Crystal record: MgMnPt4Au2N2 (I4/mmm)

MgMnPt4Au2N2 was derived from MgNi2AuN (P4/mmm) by replacing 50% of the Mg by Mn in an ordered pattern, then replacing Ni by Pt.

Structure relaxed by r2SCAN in our DFT code. Relaxed separately: the hybrid HSE06 (our DFT code) and PBEsol (our DFT code).

Computing times, on virtual CPUs of a shared AMD EPYC server
Method | k-points | One run
r2SCAN (our DFT code) | 8×8×8 | 2.1 min on 1 CPU
PBEsol (our DFT code) | 8×8×8 | 92 s on 1 CPU
r2SCAN (our DFT code, second run) | 8×8×8 | 53 s on 2 CPUs
OFR2 (VASP) | 8×8×8 | not given
HISS (our DFT code) | 8×8×8 | 54 s on 16 CPUs
HSE06 (our DFT code) | 8×8×8 | 53 s on 16 CPUs
PBEsol+DMFT (w2dynamics) | 8×8×8 | not given
One run is the wall time to compute the 10-atom cell from scratch, at fixed geometry with those k-points, plus any analysis of its bands, orbitals and charges, which differs between methods. DMFT's k-points and times are for primitive cells, which can have fewer atoms, and one run covers its bands and all the iterations of its loop.

r2SCAN tends to overstate a metal's moments. The formation energy's elemental references include antiferromagnetic fcc Mn. HSE06 tends to make a metal's bands too wide and its moments too large, so a GGA is often nearer to measurement. The density of states is a broadened average over interpolated bands, and can be 20% or more from the value at the Fermi level itself. Bulk MgMnPt4Au2N2 was computed with parallel spins. At its relaxed geometry under PBEsol, the lower of two antiparallel starts ends about 65 meV per magnetic atom lower, so the moment, gap and stability given are not the ground state's.

data_MgMnPt4Au2N2
_symmetry_space_group_name_H-M 'I4/mmm'
_symmetry_Int_Tables_number 139
_cell_length_a 5.942
_cell_length_b 5.942
_cell_length_c 8.028
_cell_angle_alpha 90
_cell_angle_beta 90
_cell_angle_gamma 90
loop_
_atom_site_label
_atom_site_fract_x
_atom_site_fract_y
_atom_site_fract_z
N1 0 0 0.2374
Mn1 0 0 0
Mg1 0 0 0.5
Pt1 0.25 0.25 0.25
Au1 0 0.5 0

Property | r2SCAN | HSE06 | PBEsol
Formation energy (eV/atom) | −0.051 | −0.065 | 0.004
Spin moment per atom (μB) | 0.38 | 0.40 | 0.35
Volume per atom (Å³) | 14.17 | 14.12 | 13.84
Density of states at E_F (states/eV per atom) | 0.34 | 0.23 | 0.38
Highest phonon at Γ (cm⁻¹) | 610 | n/a | 605

It has no band gap in r2SCAN. It has none in HISS or HSE06 either. Dynamical mean-field theory (PBEsol+DMFT in w2dynamics; U = 6.8 eV and J = 0.76 eV on Mn d; a static U of 6 eV on N p) describes the paramagnet at 600 K. Such results depend on U and J, and some true Mott insulators stay metals. The paramagnet is a metal whose carriers scatter off the localised d electrons of Mn, so no mass enhancement is given. It has unscreened d moments of up to 3.7 μB.

At 0 K, r2SCAN finds no imaginary vibration at the zone centre, though PBEsol finds it unstable against strain.